Relaxed structures: LiSr2Ge3

Films of LiSr2Ge3 with (010) faces were cut to different thicknesses. Each has the bulk's composition, and bare surfaces. Indices refer to the conventional cell of the ordered crystal (Pnnm). The in-plane lattice was held at the bulk's, and all atoms relaxed.

The (010) surface of LiSr2Ge3 (Pnnm), 5.9 Å film, relaxed in PBEsol:
12
Lattice="4.5624 0 0 0 11.0106 0 0 0 18.0543" pbc="T T F"
Li 0 4.145 6.635
Sr 0 0.56 7.21
Ge 2.281 2.714 7.408
Ge 2.281 5.192 7.786
Sr 0 7.437 8.317
Ge 2.281 9.809 8.524
Ge 2.281 1.202 9.53
Sr 0 3.573 9.738
Ge 2.281 5.818 10.268
Ge 2.281 8.296 10.646
Sr 0 10.451 10.844
Li 0 6.866 11.419

The (010) surface of LiSr2Ge3 (Pnnm), 11.7 Å film, relaxed in PBEsol:
24
Lattice="4.5624 0 0 0 11.0106 0 0 0 23.9211" pbc="T T F"
Li 0 4.112 6.709
Sr 0 0.547 7.212
Ge 2.281 2.701 7.428
Ge 2.281 5.186 7.738
Sr 0 7.422 8.341
Ge 2.281 9.784 8.528
Ge 2.281 1.187 9.511
Sr 0 3.52 9.891
Ge 2.281 5.835 10.167
Ge 2.281 8.283 10.668
Sr 0 10.452 10.809
Li 0 7.035 11.608
Li 2.281 1.529 12.313
Sr 2.281 4.947 13.112
Ge 0 2.777 13.253
Ge 0 0.33 13.754
Sr 2.281 9.025 14.03
Ge 0 6.692 14.41
Ge 0 4.279 15.393
Sr 2.281 1.917 15.58
Ge 0 10.691 16.183
Ge 0 8.206 16.493
Sr 2.281 6.052 16.709
Li 2.281 9.618 17.212

The (010) surface of LiSr2Ge3 (Pnnm), 17.6 Å film, relaxed in PBEsol:
36
Lattice="4.5624 0 0 0 11.0106 0 0 0 29.7878" pbc="T T F"
Li 0 4.123 6.715
Sr 0 0.56 7.209
Ge 2.281 2.712 7.433
Ge 2.281 5.195 7.743
Sr 0 7.431 8.34
Ge 2.281 9.795 8.521
Ge 2.281 1.198 9.515
Sr 0 3.528 9.903
Ge 2.281 5.845 10.171
Ge 2.281 8.293 10.666
Sr 0 10.456 10.792
Li 0 7.057 11.612
Li 2.281 1.528 12.365
Sr 2.281 4.965 13.116
Ge 0 2.799 13.275
Ge 0 0.355 13.712
Sr 2.281 9.046 14.061
Ge 0 6.716 14.412
Ge 0 4.294 15.376
Sr 2.281 1.965 15.727
Ge 0 10.656 16.076
Ge 0 8.211 16.512
Sr 2.281 6.046 16.672
Li 2.281 9.483 17.423
Li 0 3.954 18.176
Sr 0 0.555 18.995
Ge 2.281 2.718 19.122
Ge 2.281 5.165 19.617
Sr 0 7.483 19.885
Ge 2.281 9.812 20.273
Ge 2.281 1.215 21.266
Sr 0 3.579 21.448
Ge 2.281 5.816 22.045
Ge 2.281 8.299 22.355
Sr 0 10.451 22.579
Li 0 6.888 23.073
